Relaxed structures: MgPt4Zn3

In MgPt4Zn3, one Zn atom in 15 (next to 4 Mg and 8 Pt) was replaced by Cd or Sn. All runs used one cell of 40 atoms, in which the atoms and the lattice relaxed.

MgPt4Zn3 (I4/mmm), relaxed in HSE06:
{"group": "I4/mmm", "cell": {"a": 4.089, "c": 13.909}, "sites": [["Mg", "2a", 0, 0, 0], ["Pt", "8g", 0, 0.5, 0.1276], ["Zn", "2b", 0, 0, 0.5], ["Zn", "4e", 0, 0, 0.2502]]}

Cd substituting for Zn (next to 4 Mg and 8 Pt) in MgPt4Zn3 (I4/mmm), 1 in 15, relaxed in r2SCAN:
{"group": "I4/m", "cell": {"a": 9.136, "c": 13.986}, "sites": [["Cd", "2b", 0, 0, 0.5], ["Mg", "2a", 0, 0, 0], ["Mg", "8h", 0.1005, 0.6984, 0.5], ["Pt", "8g", 0, 0.5, 0.1277], ["Pt", "16i", 0.0993, 0.1995, 0.1279], ["Pt", "16i", 0.1024, 0.204, 0.3684], ["Zn", "4e", 0, 0, 0.2509], ["Zn", "8h", 0.1004, 0.7004, 0], ["Zn", "16i", 0.0985, 0.6998, 0.25]]}

Cd substituting for Zn (next to 4 Mg and 8 Pt) in MgPt4Zn3 (I4/mmm), 1 in 15, relaxed in PBEsol:
{"group": "I4/m", "cell": {"a": 9.072, "c": 14.005}, "sites": [["Cd", "2b", 0, 0, 0.5], ["Mg", "2a", 0, 0, 0], ["Mg", "8h", 0.1005, 0.6986, 0.5], ["Pt", "8g", 0, 0.5, 0.1279], ["Pt", "16i", 0.0994, 0.1995, 0.1283], ["Pt", "16i", 0.1022, 0.2037, 0.3683], ["Zn", "4e", 0, 0, 0.2507], ["Zn", "8h", 0.1004, 0.7005, 0], ["Zn", "16i", 0.0986, 0.6997, 0.25]]}

Cd substituting for Zn (next to 4 Mg and 8 Pt) in MgPt4Zn3 (I4/mmm), 1 in 15, relaxed in HSE06:
{"group": "I4/m", "cell": {"a": 9.173, "c": 13.965}, "sites": [["Cd", "2b", 0, 0, 0.5], ["Mg", "2a", 0, 0, 0], ["Mg", "8h", 0.1004, 0.6987, 0.5], ["Pt", "8g", 0, 0.5, 0.1273], ["Pt", "16i", 0.0994, 0.1995, 0.1276], ["Pt", "16i", 0.1022, 0.2039, 0.3689], ["Zn", "4e", 0, 0, 0.2507], ["Zn", "8h", 0.1003, 0.7004, 0], ["Zn", "16i", 0.0987, 0.6998, 0.25]]}

Sn substituting for Zn (next to 4 Mg and 8 Pt) in MgPt4Zn3 (I4/mmm), 1 in 15, relaxed in r2SCAN:
{"group": "I4/m", "cell": {"a": 9.091, "c": 14.162}, "sites": [["Mg", "2a", 0, 0, 0], ["Mg", "8h", 0.1028, 0.691, 0.5], ["Pt", "8g", 0, 0.5, 0.1293], ["Pt", "16i", 0.0996, 0.1991, 0.1292], ["Pt", "16i", 0.1015, 0.2033, 0.3716], ["Sn", "2b", 0, 0, 0.5], ["Zn", "4e", 0, 0, 0.2507], ["Zn", "8h", 0.0999, 0.702, 0], ["Zn", "16i", 0.0993, 0.7007, 0.2503]]}

Sn substituting for Zn (next to 4 Mg and 8 Pt) in MgPt4Zn3 (I4/mmm), 1 in 15, relaxed in PBEsol:
{"group": "I4/m", "cell": {"a": 9.037, "c": 14.156}, "sites": [["Mg", "2a", 0, 0, 0], ["Mg", "8h", 0.1028, 0.6909, 0.5], ["Pt", "8g", 0, 0.5, 0.1297], ["Pt", "16i", 0.0995, 0.1991, 0.1295], ["Pt", "16i", 0.1016, 0.2033, 0.3714], ["Sn", "2b", 0, 0, 0.5], ["Zn", "4e", 0, 0, 0.2509], ["Zn", "8h", 0.1, 0.702, 0], ["Zn", "16i", 0.0993, 0.7007, 0.2503]]}

Sn substituting for Zn (next to 4 Mg and 8 Pt) in MgPt4Zn3 (I4/mmm), 1 in 15, relaxed in HSE06:
{"group": "I4/m", "cell": {"a": 9.126, "c": 14.134}, "sites": [["Mg", "2a", 0, 0, 0], ["Mg", "8h", 0.1027, 0.6915, 0.5], ["Pt", "8g", 0, 0.5, 0.1287], ["Pt", "16i", 0.0998, 0.1992, 0.1287], ["Pt", "16i", 0.1011, 0.2027, 0.3724], ["Sn", "2b", 0, 0, 0.5], ["Zn", "4e", 0, 0, 0.2503], ["Zn", "8h", 0.0997, 0.7019, 0], ["Zn", "16i", 0.0995, 0.7005, 0.2502]]}
